Relaxed structures: LuN

In LuN, every Lu atom was replaced by Sc, Y or La. Each began in the structure of LuN, and the atoms and the lattice relaxed within its symmetry.

LuN (Fm-3m), relaxed in r2SCAN (VASP):
{"group": "Fm-3m", "cell": {"a": 4.75}, "sites": [["Lu", "4a", 0, 0, 0], ["N", "4b", 0, 0, 0.5]]}

LuN (Fm-3m), relaxed in MS2 (GPAW):
{"group": "Fm-3m", "cell": {"a": 4.71}, "sites": [["Lu", "4a", 0, 0, 0], ["N", "4b", 0, 0, 0.5]]}

LuN (Fm-3m), relaxed in rev-vdW-DF2 (CP2K):
{"group": "Fm-3m", "cell": {"a": 4.723}, "sites": [["Lu", "4a", 0, 0, 0], ["N", "4b", 0, 0, 0.5]]}

LaN (Fm-3m), unstable to distortion according to a learned potential, relaxed in MS2 (GPAW):
{"group": "Fm-3m", "cell": {"a": 5.278}, "sites": [["La", "4a", 0, 0, 0], ["N", "4b", 0, 0, 0.5]]}

LaN (Fm-3m), unstable to distortion according to a learned potential, relaxed in rev-vdW-DF2 (CP2K):
{"group": "Fm-3m", "cell": {"a": 5.312}, "sites": [["La", "4a", 0, 0, 0], ["N", "4b", 0, 0, 0.5]]}

YN (Fm-3m), held on the lattice of LuN, relaxed in r2SCAN (VASP):
{"group": "Fm-3m", "cell": {"a": 4.75}, "sites": [["N", "4b", 0, 0, 0.5], ["Y", "4a", 0, 0, 0]]}

YN (Fm-3m), held on the lattice of LuN, relaxed in PBEsol (VASP):
{"group": "Fm-3m", "cell": {"a": 4.71}, "sites": [["N", "4b", 0, 0, 0.5], ["Y", "4a", 0, 0, 0]]}

YN (Fm-3m), held on the lattice of LuN, relaxed in MS2 (GPAW):
{"group": "Fm-3m", "cell": {"a": 4.71}, "sites": [["N", "4b", 0, 0, 0.5], ["Y", "4a", 0, 0, 0]]}

YN (Fm-3m), held on the lattice of LuN, relaxed in rev-vdW-DF2 (CP2K):
{"group": "Fm-3m", "cell": {"a": 4.723}, "sites": [["N", "4b", 0, 0, 0.5], ["Y", "4a", 0, 0, 0]]}
